Relaxed structures: WSi2

A uniaxial stress strained WSi2 along [100]. Positive strain is tensile. The atoms and the rest of the lattice relaxed, so that the only stress is the imposed one.

WSi2 (I4/mmm), -1% uniaxial strain along [100], relaxed in PBEsol (VASP):
{"group": "Immm", "cell": {"a": 3.172, "b": 3.213, "c": 7.829}, "sites": [["Si", "4i", 0, 0, 0.3344], ["W", "2a", 0, 0, 0]]}

WSi2 (I4/mmm), -2% uniaxial strain along [100], relaxed in PBEsol (VASP):
{"group": "Immm", "cell": {"a": 3.14, "b": 3.221, "c": 7.84}, "sites": [["Si", "4i", 0, 0, 0.3344], ["W", "2a", 0, 0, 0]]}

WSi2 (I4/mmm), -3% uniaxial strain along [100], relaxed in PBEsol (VASP):
{"group": "Immm", "cell": {"a": 3.108, "b": 3.231, "c": 7.851}, "sites": [["Si", "4i", 0, 0, 0.3343], ["W", "2a", 0, 0, 0]]}

WSi2 (I4/mmm), -3% uniaxial strain along [100], other dimensions held, relaxed in PBEsol (VASP):
{"group": "Immm", "cell": {"a": 3.108, "b": 3.204, "c": 7.819}, "sites": [["Si", "4i", 0, 0, 0.3341], ["W", "2a", 0, 0, 0]]}
